Computed properties of MnCoB4 (Pmm2)

The starting structure is that of RuB2 (Pmmn), with Ru replaced by equal parts of Mn and Co in one ordered arrangement.

Method
The geometry is from PBEsol (GPAW, 650 eV cutoff) under symmetry constraints. Values from the machine-learned potential PET-OMat-S follow a separate relaxation.

Computing times, on virtual CPUs of a shared server
Method | k-points | One run
PBEsol (GPAW) | 14×9×11 | 79 s on 6 CPUs
PET-OMat-S | n/a | under 1 s on 1 CPU
One run is the wall time to compute the 6-atom cell from scratch, at fixed geometry with those k-points, plus any analysis of its bands, orbitals and charges, which differs between methods.

The density of states is a broadened average over interpolated bands, and can be 20% or more from the value at the Fermi level itself. The properties listed below are for a state with no moment on Co or Mn. The formation energy's elemental references include antiferromagnetic fcc Mn.

Properties
Property | Method and value
Formation energy (eV/atom) | PBEsol gives −0.303, PET-OMat-S gives −0.255
Volume per atom (Å³) | PBEsol gives 7.63, PET-OMat-S gives 7.73
Bulk modulus (GPa) | PET-OMat-S gives 276
Density of states at E_F (states/eV per atom) | PBEsol gives 0.27

It has no band gap in PBEsol, and the states at the Fermi level are mainly Mn d and Co d.

Stability
At 0 K, PET-OMat-S finds no imaginary vibration in a supercell of 48 atoms.

Structure
The crystal is orthorhombic (Pmm2). Its primitive cell in extended XYZ format, in Å:
6
Lattice="2.8112 0 0 0 4.3444 0 0 0 3.749" pbc="T T T"
B 0 3.451 1.354
B 1.406 3.072 2.404
B 0 0.893 1.354
B 1.406 1.272 2.404
Mn 0 0 3.188
Co 1.406 2.172 0.542